Relaxed structures: ZnSiP2

In ZnSiP2, every Zn atom was replaced by Cu or Sn. Each began in the structure of ZnSiP2, and the atoms and the lattice relaxed within its symmetry.

ZnSiP2 (I-42d), relaxed in r2SCAN (VASP):
{"group": "I-42d", "cell": {"a": 5.374, "c": 10.457}, "sites": [["P", "8d", 0.2327, 0.75, 0.625], ["Si", "4b", 0, 0, 0.5], ["Zn", "4a", 0, 0, 0]]}

ZnSiP2 (I-42d), relaxed in optB88-vdW (SIESTA):
{"group": "I-42d", "cell": {"a": 5.456, "c": 10.618}, "sites": [["P", "8d", 0.2342, 0.75, 0.625], ["Si", "4b", 0, 0, 0.5], ["Zn", "4a", 0, 0, 0]]}

CuSiP2 (I-42d), relaxed in optB88-vdW (SIESTA):
{"group": "I-42d", "cell": {"a": 5.352, "c": 10.383}, "sites": [["Cu", "4a", 0, 0, 0], ["P", "8d", 0.2488, 0.75, 0.125], ["Si", "4b", 0, 0, 0.5]]}

SnSiP2 (I-42d), unstable to distortion according to a learned potential, relaxed in optB88-vdW (SIESTA):
{"group": "I-42d", "cell": {"a": 6.697, "c": 8.091}, "sites": [["P", "8d", 0.1775, 0.75, 0.625], ["Si", "4b", 0, 0, 0.5], ["Sn", "4a", 0, 0, 0]]}

SnSiP2 (I-42d), held on the lattice of ZnSiP2, relaxed in r2SCAN (VASP):
{"group": "I-42d", "cell": {"a": 5.374, "c": 10.458}, "sites": [["P", "8d", 0.19, 0.75, 0.625], ["Si", "4b", 0, 0, 0.5], ["Sn", "4a", 0, 0, 0]]}

SnSiP2 (I-42d), held on the lattice of ZnSiP2, relaxed in PBEsol (VASP):
{"group": "I-42d", "cell": {"a": 5.357, "c": 10.449}, "sites": [["P", "8d", 0.1927, 0.75, 0.625], ["Si", "4b", 0, 0, 0.5], ["Sn", "4a", 0, 0, 0]]}

SnSiP2 (I-42d), held on the lattice of ZnSiP2, relaxed in optB88-vdW (SIESTA):
{"group": "I-42d", "cell": {"a": 5.456, "c": 10.62}, "sites": [["P", "8d", 0.1878, 0.75, 0.625], ["Si", "4b", 0, 0, 0.5], ["Sn", "4a", 0, 0, 0]]}
